Relaxed structures: MgZn7S7Se

One point defect at a time was put into MgZn7S7Se: S vacancy (site 7 of 7); Zn vacancy (site 2 of 7). The perfect cell has 48 atoms. Its lattice was held, and the atoms relaxed.

MgZn7S7Se (P3m1), relaxed in r2SCAN+rVV10:
{"group": "P3m1", "cell": {"a": 3.842, "c": 25.157}, "sites": [["Mg", "1a", 0, 0, 0.003], ["S", "1a", 0, 0, 0.4056], ["S", "1a", 0, 0, 0.9057], ["S", "1b", "1/3", "2/3", 0.1608], ["S", "1b", "1/3", "2/3", 0.5278], ["S", "1c", "2/3", "1/3", 0.0384], ["S", "1c", "2/3", "1/3", 0.2834], ["S", "1c", "2/3", "1/3", 0.65], ["Se", "1b", "1/3", "2/3", 0.7787], ["Zn", "1a", 0, 0, 0.4981], ["Zn", "1b", "1/3", "2/3", 0.2534], ["Zn", "1b", "1/3", "2/3", 0.6203], ["Zn", "1b", "1/3", "2/3", 0.8754], ["Zn", "1c", "2/3", "1/3", 0.1309], ["Zn", "1c", "2/3", "1/3", 0.3759], ["Zn", "1c", "2/3", "1/3", 0.7422]]}

A neutral S vacancy (site 7 of 7) in MgZn7S7Se (P3m1), 48-atom cell, relaxed in r2SCAN:
47
Lattice="-5.7835 3.3391 0 0 6.6782 0 0 0 -25.2635" pbc="T T T"
Mg -0.149 0.086 -25.083
S -1.834 3.393 -22.895
S -3.857 6.568 -22.896
Zn -0.146 1.723 -22.316
Zn -1.571 5.936 -22.315
Zn -3.426 8.655 -22.037
Se -5.732 5.487 -19.825
Se -1.837 5.557 -19.824
Se -3.782 8.859 -19.684
Zn -3.779 4.463 -18.872
Zn -5.756 7.716 -18.873
Zn -1.817 7.726 -18.774
S -3.808 4.434 -16.518
S -5.745 7.756 -16.519
S -1.88 7.762 -16.457
Zn -5.73 5.544 -15.719
Zn -1.884 5.527 -15.72
Zn -3.826 8.885 -15.739
S -5.765 5.557 -13.375
S -1.912 5.551 -13.375
S -3.844 8.897 -13.388
Zn -1.917 3.327 -12.608
Zn -3.841 6.673 -12.608
Zn -5.77 10.009 -12.607
S -0.013 0.007 -10.26
S -1.942 3.344 -10.26
S -3.867 6.687 -10.26
Zn -1.942 1.121 -9.484
Zn -3.871 4.462 -9.491
Zn -0.016 4.461 -9.491
S -1.967 1.136 -7.137
S -3.899 4.477 -7.144
S -0.043 4.478 -7.144
Zn -3.901 2.252 -6.369
Zn -0.041 2.257 -6.362
Zn -1.975 5.586 -6.362
S -3.921 2.264 -4.019
S -0.066 2.284 -4.011
S -2.011 5.594 -4.011
Zn -1.984 1.146 -3.266
Zn -3.95 4.48 -3.226
Zn -0.071 4.52 -3.226
S -2.001 1.155 -0.931
S -4.007 4.473 -0.875
S -0.094 4.573 -0.875
Mg -2.021 3.389 -0.063
Mg -3.946 6.734 -0.063

A neutral S vacancy (site 7 of 7) in MgZn7S7Se (P3m1), 48-atom cell, relaxed in PBEsol:
47
Lattice="-5.7494 3.3194 0 0 6.6388 0 0 0 -25.1367" pbc="T T T"
Mg -0.151 0.087 -24.896
S -1.815 3.384 -22.773
S -3.84 6.516 -22.774
Zn -0.134 1.737 -22.203
Zn -1.574 5.882 -22.203
Zn -3.407 8.604 -21.931
Se -5.699 5.454 -19.729
Se -1.825 5.524 -19.729
Se -3.759 8.807 -19.584
Zn -3.756 4.437 -18.771
Zn -5.723 7.669 -18.772
Zn -1.807 7.68 -18.675
S -3.786 4.408 -16.434
S -5.712 7.711 -16.434
S -1.869 7.716 -16.372
Zn -3.804 8.833 -15.658
Zn -5.696 5.511 -15.638
Zn -1.873 5.494 -15.638
S -5.731 5.524 -13.308
S -1.901 5.519 -13.308
S -3.822 8.844 -13.322
Zn -1.906 3.307 -12.543
Zn -3.818 6.634 -12.543
Zn -5.736 9.95 -12.543
S -0.013 0.007 -10.211
S -1.93 3.324 -10.21
S -3.844 6.648 -10.21
Zn -1.93 1.114 -9.437
Zn -3.848 4.435 -9.444
Zn -0.016 4.434 -9.444
S -1.954 1.129 -7.104
S -3.876 4.45 -7.112
S -0.042 4.452 -7.112
Zn -3.876 2.238 -6.339
Zn -0.04 2.244 -6.333
Zn -1.963 5.552 -6.333
S -3.895 2.249 -4.004
S -0.065 2.273 -3.996
S -2.001 5.559 -3.996
Zn -1.969 1.137 -3.254
Zn -3.928 4.451 -3.214
Zn -0.069 4.496 -3.214
S -1.977 1.141 -0.934
S -3.998 4.437 -0.881
S -0.093 4.563 -0.88
Mg -2.009 3.371 -0.073
Mg -3.924 6.692 -0.073

A neutral S vacancy (site 7 of 7) in MgZn7S7Se (P3m1), 48-atom cell, relaxed in r2SCAN+rVV10:
47
Lattice="-5.7631 3.3273 0 0 6.6546 0 0 0 -25.1574" pbc="T T T"
Mg -0.146 6.738 -24.946
S -1.82 3.384 -22.795
S -3.842 6.539 -22.795
Zn -0.132 1.717 -22.224
Zn -1.554 5.908 -22.224
Zn -3.428 1.979 -21.952
Se -5.714 5.47 -19.748
Se -1.832 5.539 -19.747
Se -3.772 8.831 -19.603
Zn -3.767 4.451 -18.794
Zn -5.739 7.69 -18.795
Zn -1.813 7.7 -18.697
S -3.795 4.42 -16.451
S -5.727 7.73 -16.451
S -1.874 7.736 -16.389
Zn -5.71 5.525 -15.654
Zn -1.877 5.508 -15.654
Zn -3.813 8.855 -15.676
S -5.745 5.538 -13.319
S -1.906 5.532 -13.319
S -3.831 8.866 -13.334
Zn -1.911 3.315 -12.556
Zn -3.827 6.651 -12.556
Zn -5.75 9.974 -12.555
S -1.936 3.332 -10.218
S -3.854 6.664 -10.218
S -0.014 6.662 -10.218
Zn -3.858 4.446 -9.452
Zn -0.017 4.444 -9.452
Zn -1.935 7.771 -9.445
S -3.886 4.46 -7.115
S -0.043 4.462 -7.115
S -1.96 7.786 -7.107
Zn -0.041 2.248 -6.336
Zn -1.969 5.565 -6.336
Zn -3.887 8.898 -6.342
S -0.066 2.277 -3.994
S -2.005 5.572 -3.994
S -3.906 8.909 -4.002
Zn -1.976 7.794 -3.25
Zn -3.937 4.462 -3.211
Zn -0.07 4.505 -3.211
S -3.998 4.452 -0.869
S -0.092 4.562 -0.869
S -1.987 7.801 -0.922
Mg -2.013 3.377 -0.065
Mg -3.932 6.708 -0.064

A neutral Zn vacancy (site 2 of 7) in MgZn7S7Se (P3m1), 48-atom cell, spin-polarized, relaxed in r2SCAN:
{"group": "P31m", "cell": {"a": 6.678, "c": 25.264}, "sites": [["Mg", "3c", 0, 0.3326, 0.0013], ["S", "1a", 0, 0, 0.1603], ["S", "1a", 0, 0, 0.5278], ["S", "2b", "1/3", "2/3", 0.1603], ["S", "2b", "1/3", "2/3", 0.5285], ["S", "3c", 0, 0.3335, 0.4058], ["S", "3c", 0, 0.3384, 0.9046], ["S", "3c", 0, 0.6664, 0.0377], ["S", "3c", 0, 0.6667, 0.2833], ["S", "3c", 0, 0.668, 0.6507], ["Se", "1a", 0, 0, 0.7865], ["Se", "2b", "1/3", "2/3", 0.7786], ["Zn", "1a", 0, 0, 0.2525], ["Zn", "1a", 0, 0, 0.62], ["Zn", "2b", "1/3", "2/3", 0.2525], ["Zn", "2b", "1/3", "2/3", 0.621], ["Zn", "2b", "1/3", "2/3", 0.8782], ["Zn", "3c", 0, 0.3338, 0.498], ["Zn", "3c", 0, 0.6666, 0.1295], ["Zn", "3c", 0, 0.6668, 0.3754], ["Zn", "3c", 0, 0.6796, 0.7431]]}

A neutral Zn vacancy (site 2 of 7) in MgZn7S7Se (P3m1), 48-atom cell, spin-polarized, relaxed in PBEsol:
{"group": "P31m", "cell": {"a": 6.639, "c": 25.137}, "sites": [["Mg", "3c", 0, 0.6674, 0.9998], ["S", "1a", 0, 0, 0.4722], ["S", "1a", 0, 0, 0.8396], ["S", "2b", "1/3", "2/3", 0.4713], ["S", "2b", "1/3", "2/3", 0.8395], ["S", "3c", 0, 0.3317, 0.3492], ["S", "3c", 0, 0.3333, 0.7166], ["S", "3c", 0, 0.3336, 0.962], ["S", "3c", 0, 0.6664, 0.5941], ["S", "3c", 0, 0.6679, 0.0968], ["Se", "1a", 0, 0, 0.2115], ["Se", "2b", "1/3", "2/3", 0.2212], ["Zn", "1a", 0, 0, 0.3801], ["Zn", "1a", 0, 0, 0.7474], ["Zn", "2b", "1/3", "2/3", 0.1214], ["Zn", "2b", "1/3", "2/3", 0.3787], ["Zn", "2b", "1/3", "2/3", 0.7474], ["Zn", "3c", 0, 0.3182, 0.2568], ["Zn", "3c", 0, 0.3332, 0.6245], ["Zn", "3c", 0, 0.3334, 0.8705], ["Zn", "3c", 0, 0.666, 0.5018]]}

A neutral Zn vacancy (site 2 of 7) in MgZn7S7Se (P3m1), 48-atom cell, spin-polarized, relaxed in r2SCAN+rVV10:
{"group": "P31m", "cell": {"a": 6.655, "c": 25.157}, "sites": [["Mg", "3c", 0, 0.332, 0.0005], ["S", "1a", 0, 0, 0.1601], ["S", "1a", 0, 0, 0.5279], ["S", "2b", "1/3", "2/3", 0.1602], ["S", "2b", "1/3", "2/3", 0.5288], ["S", "3c", 0, 0.3336, 0.4059], ["S", "3c", 0, 0.3342, 0.9037], ["S", "3c", 0, 0.6659, 0.0374], ["S", "3c", 0, 0.6668, 0.2833], ["S", "3c", 0, 0.6684, 0.6511], ["Se", "1a", 0, 0, 0.7881], ["Se", "2b", "1/3", "2/3", 0.7786], ["Zn", "1a", 0, 0, 0.2524], ["Zn", "1a", 0, 0, 0.6201], ["Zn", "2b", "1/3", "2/3", 0.2525], ["Zn", "2b", "1/3", "2/3", 0.6215], ["Zn", "2b", "1/3", "2/3", 0.8781], ["Zn", "3c", 0, 0.334, 0.4982], ["Zn", "3c", 0, 0.6665, 0.1293], ["Zn", "3c", 0, 0.6668, 0.3755], ["Zn", "3c", 0, 0.681, 0.7436]]}
